Relaxed structures: CdO

In CdO, a fraction x of the O atoms was replaced by S. Every composition used one cell of 8 atoms with 4 of these sites, and the atoms and the lattice relaxed.

CdO (Fm-3m), relaxed in RPBE (VASP):
{"group": "Fm-3m", "cell": {"a": 4.837}, "sites": [["Cd", "4a", 0, 0, 0], ["O", "4b", 0, 0, 0.5]]}

Cd4SO3 (Pm-3m), unstable to distortion according to a learned potential, relaxed in RPBE (VASP):
{"group": "Pm-3m", "cell": {"a": 5.049}, "sites": [["Cd", "1a", 0, 0, 0], ["Cd", "3c", 0, 0.5, 0.5], ["O", "3d", 0, 0, 0.5], ["S", "1b", 0.5, 0.5, 0.5]]}

Cd4SO3 (Pm-3m), unstable to distortion according to a learned potential, relaxed in r2SCAN (our DFT code):
{"group": "Pm-3m", "cell": {"a": 4.918}, "sites": [["Cd", "1a", 0, 0, 0], ["Cd", "3c", 0, 0.5, 0.5], ["O", "3d", 0, 0, 0.5], ["S", "1b", 0.5, 0.5, 0.5]]}

Cd4SO3 (Pm-3m), unstable to distortion according to a learned potential, relaxed in LDA (SIESTA):
{"group": "Pm-3m", "cell": {"a": 4.82}, "sites": [["Cd", "1a", 0, 0, 0], ["Cd", "3c", 0, 0.5, 0.5], ["O", "3d", 0, 0, 0.5], ["S", "1b", 0.5, 0.5, 0.5]]}

Cd2SO (P4/mmm), relaxed in RPBE (VASP):
{"group": "P4/mmm", "cell": {"a": 3.74, "c": 5.165}, "sites": [["Cd", "1a", 0, 0, 0], ["Cd", "1d", 0.5, 0.5, 0.5], ["O", "1c", 0.5, 0.5, 0], ["S", "1b", 0, 0, 0.5]]}

Cd2SO (P4/mmm), relaxed in LDA (SIESTA):
{"group": "P4/mmm", "cell": {"a": 3.572, "c": 4.946}, "sites": [["Cd", "1a", 0, 0, 0], ["Cd", "1d", 0.5, 0.5, 0.5], ["O", "1c", 0.5, 0.5, 0], ["S", "1b", 0, 0, 0.5]]}

Cd4S3O (Pm-3m), unstable to distortion according to a learned potential, relaxed in RPBE (VASP):
{"group": "Pm-3m", "cell": {"a": 5.422}, "sites": [["Cd", "1b", 0.5, 0.5, 0.5], ["Cd", "3d", 0, 0, 0.5], ["O", "1a", 0, 0, 0], ["S", "3c", 0, 0.5, 0.5]]}

Cd4S3O (Pm-3m), unstable to distortion according to a learned potential, relaxed in r2SCAN (our DFT code):
{"group": "Pm-3m", "cell": {"a": 5.298}, "sites": [["Cd", "1b", 0.5, 0.5, 0.5], ["Cd", "3d", 0, 0, 0.5], ["O", "1a", 0, 0, 0], ["S", "3c", 0, 0.5, 0.5]]}

Cd4S3O (Pm-3m), unstable to distortion according to a learned potential, relaxed in LDA (SIESTA):
{"group": "Pm-3m", "cell": {"a": 5.194}, "sites": [["Cd", "1b", 0.5, 0.5, 0.5], ["Cd", "3d", 0, 0, 0.5], ["O", "1a", 0, 0, 0], ["S", "3c", 0, 0.5, 0.5]]}

CdS (Fm-3m), relaxed in PBEsol (our DFT code):
{"group": "Fm-3m", "cell": {"a": 5.397}, "sites": [["Cd", "4a", 0, 0, 0], ["S", "4b", 0, 0, 0.5]]}

CdS (Fm-3m), relaxed in RPBE (VASP):
{"group": "Fm-3m", "cell": {"a": 5.572}, "sites": [["Cd", "4a", 0, 0, 0], ["S", "4b", 0, 0, 0.5]]}
